Relaxed structures: Sr2Cu3O5

In Sr2Cu3O5, one Sr atom in 8 was replaced by Ag or In. All runs used one cell of 40 atoms, in which the atoms and the lattice relaxed.

Ag substituting for Sr in Sr2Cu3O5 (Cmmm), 1 in 8, relaxed in r2SCAN:
{"group": "C2", "cell": {"a": 7.984, "b": 19.247, "c": 7.778, "beta": 119.16}, "sites": [["Ag", "2b", 0, 0.0957, 0.5], ["Cu", "4c", 0.2395, 0.1977, 0.8675], ["Cu", "4c", 0.2397, 0.1979, 0.372], ["Cu", "4c", 0.2467, 0.0011, 0.872], ["Cu", "4c", 0.2468, 0.0013, 0.3747], ["Cu", "4c", 0.2488, 0.3011, 0.1246], ["Cu", "4c", 0.2491, 0.8017, 0.3748], ["O", "4c", 0.2408, 0.4989, 0.3703], ["O", "4c", 0.2411, 0.601, 0.6278], ["O", "4c", 0.2412, 0.6009, 0.1133], ["O", "4c", 0.2438, 0.2038, 0.1217], ["O", "4c", 0.2457, 0.9992, 0.1228], ["O", "4c", 0.247, 0.296, 0.8729], ["O", "4c", 0.2472, 0.2962, 0.3741], ["O", "4c", 0.2486, 0.8993, 0.8738], ["O", "4c", 0.2488, 0.8997, 0.375], ["O", "4c", 0.2493, 0.7044, 0.3746], ["Sr", "2a", 0, 0.1003, 0], ["Sr", "2a", 0, 0.8987, 0], ["Sr", "2b", 0, 0.901, 0.5], ["Sr", "4c", 0.0016, 0.3996, 0.7509], ["Sr", "4c", 0.0097, 0.6026, 0.2549]]}

Ag substituting for Sr in Sr2Cu3O5 (Cmmm), 1 in 8, relaxed in PBEsol:
{"group": "C2", "cell": {"a": 7.936, "b": 19.148, "c": 7.752, "beta": 119.24}, "sites": [["Ag", "2b", 0, 0.0935, 0.5], ["Cu", "4c", 0.2343, 0.1974, 0.8647], ["Cu", "4c", 0.2346, 0.1976, 0.3697], ["Cu", "4c", 0.244, 0.0012, 0.8707], ["Cu", "4c", 0.2442, 0.0014, 0.3734], ["Cu", "4c", 0.2482, 0.3013, 0.1242], ["Cu", "4c", 0.2495, 0.3019, 0.6246], ["O", "4c", 0.2393, 0.6008, 0.6294], ["O", "4c", 0.2397, 0.6007, 0.1102], ["O", "4c", 0.2426, 0.4994, 0.3712], ["O", "4c", 0.243, 0.2038, 0.1213], ["O", "4c", 0.2451, 0.296, 0.872], ["O", "4c", 0.2453, 0.2961, 0.3731], ["O", "4c", 0.2453, 0.9988, 0.1226], ["O", "4c", 0.2471, 0.2042, 0.6236], ["O", "4c", 0.2486, 0.9001, 0.3755], ["O", "4c", 0.2486, 0.8997, 0.8731], ["Sr", "2a", 0, 0.0998, 0], ["Sr", "2a", 0, 0.8984, 0], ["Sr", "2b", 0, 0.9007, 0.5], ["Sr", "4c", 0.0017, 0.4002, 0.751], ["Sr", "4c", 0.011, 0.6031, 0.2555]]}

Ag substituting for Sr in Sr2Cu3O5 (Cmmm), 1 in 8, relaxed in HSE06 (doubtful: the cells may differ in a second way, such as a distortion that only some of them made, so their differences needn't come from the stated change):
{"group": "C2", "cell": {"a": 8.012, "b": 19.248, "c": 7.808, "beta": 119.16}, "sites": [["Ag", "2b", 0, 0.0944, 0.5], ["Cu", "4c", 0.2441, 0.198, 0.8702], ["Cu", "4c", 0.2444, 0.1983, 0.374], ["Cu", "4c", 0.2478, 0.8016, 0.3741], ["Cu", "4c", 0.2489, 0.301, 0.1245], ["Cu", "4c", 0.249, 0.0012, 0.3754], ["Cu", "4c", 0.249, 0.0009, 0.8737], ["O", "4c", 0.2386, 0.4986, 0.369], ["O", "4c", 0.2403, 0.6011, 0.1132], ["O", "4c", 0.2405, 0.6013, 0.6271], ["O", "4c", 0.2442, 0.2038, 0.1218], ["O", "4c", 0.2451, 0.7047, 0.3724], ["O", "4c", 0.2452, 0.9992, 0.1224], ["O", "4c", 0.2485, 0.2961, 0.8729], ["O", "4c", 0.2486, 0.8991, 0.8739], ["O", "4c", 0.2487, 0.2964, 0.3756], ["O", "4c", 0.2491, 0.8993, 0.375], ["Sr", "2a", 0, 0.1007, 0], ["Sr", "2a", 0, 0.8992, 0], ["Sr", "2b", 0, 0.9016, 0.5], ["Sr", "4c", 0.0015, 0.3993, 0.7507], ["Sr", "4c", 0.0098, 0.6021, 0.2549]]}

In substituting for Sr in Sr2Cu3O5 (Cmmm), 1 in 8, relaxed in r2SCAN:
40
Lattice="-7.8376 0.0006 0.0008 -3.9181 0.1293 -6.8654 -1.9583 -9.5686 -3.2501" pbc="T T T"
O -9.807 -9.259 -8.702
O -9.803 -5.771 -8.737
Cu -11.768 -5.66 -8.47
Cu -7.836 -5.659 -8.472
Cu -11.771 -9.451 -8.442
Cu -7.83 -9.446 -8.446
O -5.882 -5.565 -8.374
O -11.805 -7.517 -8.201
O -7.802 -7.519 -8.211
Sr -11.748 -1.866 -6.901
Sr -7.856 -1.868 -6.926
Sr -9.803 -7.489 -6.71
Sr -5.883 -7.512 -6.583
Cu -9.795 -3.752 -5.152
O -7.854 -3.824 -5.161
O -3.913 -3.797 -5.176
Cu -5.892 -3.702 -5.155
O -9.758 -1.841 -5.204
O -5.932 -1.818 -5.215
O -3.919 0.075 -5.143
O -9.795 -9.428 -5.043
Cu -7.84 -9.534 -4.907
O -5.887 -9.512 -4.891
Cu -3.924 -9.526 -4.898
O -9.802 -5.666 -4.947
O -5.882 -5.565 -4.925
Cu -7.816 -5.675 -4.807
Cu -3.949 -5.659 -4.814
O -7.646 -7.539 -4.516
O -4.117 -7.535 -4.527
Sr -7.847 -1.875 -3.45
Sr -3.919 -1.863 -3.461
In -5.88 -7.704 -3.24
Sr -1.963 -7.631 -3.167
Cu -5.885 -3.877 -1.889
O -7.827 -3.915 -1.807
O -3.94 -3.916 -1.81
Cu -1.963 -3.822 -1.76
O -5.9 -1.951 -1.783
O -1.947 -1.936 -1.782

In substituting for Sr in Sr2Cu3O5 (Cmmm), 1 in 8, relaxed in PBEsol:
40
Lattice="-7.8048 0.0006 0.0008 -3.9017 0.1213 -6.8313 -1.9501 -9.5285 -3.2445" pbc="T T T"
O -9.765 -9.231 -8.663
O -9.762 -5.747 -8.695
Cu -11.721 -9.417 -8.411
Cu -7.799 -9.412 -8.414
Cu -11.718 -5.645 -8.438
Cu -7.803 -5.644 -8.441
O -5.858 -5.548 -8.353
O -11.76 -7.495 -8.163
O -7.765 -7.497 -8.172
Sr -11.7 -1.865 -6.863
Sr -7.822 -1.866 -6.889
Sr -9.762 -7.465 -6.693
Sr -5.859 -7.487 -6.559
O -9.714 -1.833 -5.173
O -5.911 -1.811 -5.182
O -7.82 -3.812 -5.132
O -3.897 -3.784 -5.147
Cu -9.754 -3.735 -5.123
Cu -5.866 -3.688 -5.12
O -3.903 0.066 -5.125
O -9.754 -9.388 -5.034
Cu -7.81 -9.496 -4.895
O -5.863 -9.479 -4.888
Cu -3.905 -9.487 -4.887
O -9.761 -5.646 -4.944
O -5.857 -5.553 -4.915
Cu -7.788 -5.661 -4.792
Cu -3.927 -5.645 -4.798
O -7.621 -7.522 -4.514
O -4.092 -7.518 -4.527
Sr -7.814 -1.87 -3.43
Sr -3.902 -1.854 -3.443
In -5.855 -7.669 -3.236
Sr -1.955 -7.604 -3.162
Cu -5.86 -3.854 -1.886
O -7.794 -3.894 -1.795
O -3.923 -3.895 -1.799
Cu -1.954 -3.799 -1.757
O -5.877 -1.937 -1.77
O -1.937 -1.919 -1.769

In substituting for Sr in Sr2Cu3O5 (Cmmm), 1 in 8, relaxed in HSE06 (doubtful: the cells may differ in a second way, such as a distortion that only some of them made, so their differences needn't come from the stated change):
40
Lattice="-7.7693 0.0008 0.0002 -3.8845 0.1677 -6.8618 -1.9412 -9.7439 -3.1983" pbc="T T T"
O -9.726 -9.373 -8.674
O -9.722 -5.848 -8.652
Cu -11.666 -9.593 -8.383
Cu -7.763 -9.582 -8.382
Cu -11.665 -5.751 -8.396
Cu -7.768 -5.755 -8.394
O -5.825 -5.664 -8.328
O -11.701 -7.593 -8.126
O -7.734 -7.608 -8.135
Sr -11.643 -1.844 -6.905
Sr -7.79 -1.827 -6.945
Sr -9.719 -7.626 -6.637
Sr -5.83 -7.645 -6.497
O -7.786 -3.859 -5.162
Cu -9.709 -3.791 -5.164
O -3.881 -3.826 -5.175
Cu -5.845 -3.696 -5.195
O -9.671 -1.879 -5.215
O -5.885 -1.83 -5.232
O -3.879 0.1 -5.136
O -9.71 -9.609 -5.02
O -5.835 -9.667 -4.866
O -9.718 -5.718 -4.907
O -5.833 -5.538 -4.944
Cu -7.735 -5.691 -4.76
Cu -3.93 -5.668 -4.765
O -7.545 -7.509 -4.414
O -4.118 -7.494 -4.419
Sr -3.882 -1.873 -3.464
Sr -7.782 -1.925 -3.434
In -5.829 -7.87 -3.171
Sr -1.947 -7.792 -3.12
O -7.769 -4.043 -1.778
Cu -5.829 -4.023 -1.849
O -3.893 -4.043 -1.775
O -5.842 -2.15 -1.801
O -1.937 -2.129 -1.795
Cu -1.948 -3.974 -1.733
Cu -5.836 0.028 -1.709
Cu -1.942 0.037 -1.701
